Crystal record: EuInGa2 (I41/amd)

The starting structure is that of MgLaSi2 (I41/amd), with La replaced by Eu, Si replaced by Ga, and Mg replaced by In.

Method
VASP relaxed the atoms and the lattice in PBE+U, with PBE PAW potentials (Ga_d, In_d, Eu), a 520 eV cutoff, Gaussian smearing of 0.1 eV, U = 6 eV on Eu f and 6×6×6 k-points along the computed cell's own vectors. The spins are collinear and spin–orbit coupling is left out, so no moment has an orbital part. An atom's moment is the part within a sphere round it, so the atoms' moments needn't add up to the cell's. In a test, a search of spin orders like the one below ended with antiparallel spins for three in four known antiferromagnets, and with parallel ones for seven in eight ferromagnets.

Computing times, on virtual CPUs of a shared server
Method | k-points | Work | Runs | Total CPU time
PBE+U (VASP) | 6×6×6 | 1 cell of 16 atoms, relaxed | 5 | 28 h
A total includes any relaxation, mostly from another method's geometry, and further runs for band edges, spin states, other properties or references, whose cells and meshes can differ.

The PBE+U formation energy is against the pure elements, each relaxed by the same method, and has no fitted corrections. In a test on known compounds, such values lay typically 0.05 eV per atom from measured enthalpies, and over 0.18 in one case of ten. It doesn't show whether the crystal is stable against other compounds.

Results
Property | Method and value
Net spin moment of the 16-atom cell | PBE+U gives 28.80 μB
Formation energy | PBE+U gives −0.383 eV/atom
Volume | PBE+U gives 24.99 Å³ per atom

In PBE+U the state given has parallel spins, and no gap or one of under 0.1 eV. Its spins started with sizes of 7 μB on Eu. The crystal was first relaxed from a start with parallel spins, and two other patterns of signs were then tried at that geometry. The first state is the one given. The nearest other had antiparallel spins that cancel, and lay within 1 meV per atom of Eu of it, above or below. So small a difference leaves the true order open. The relaxation kept the symmetry of the atoms and their starting spins. Any distortions of under 0.02 Å were then averaged out.

Structure
The crystal is tetragonal, I41/amd (No. 141, origin choice 1), with a = 4.516 Å, c = 39.219 Å. These and the sites are of the conventional cell, and the computed one has 16 atoms.

Element | Site | Position | Spin moment in PBE+U (μB)
Ga | 8e | 0, 0, 0.3891 | 0.00
Ga | 8e | 0, 0, 0.4528 | 0.00
In | 8e | 0, 0, 0.2502 | −0.01
Eu | 8e | 0, 0, 0.0744 | 6.75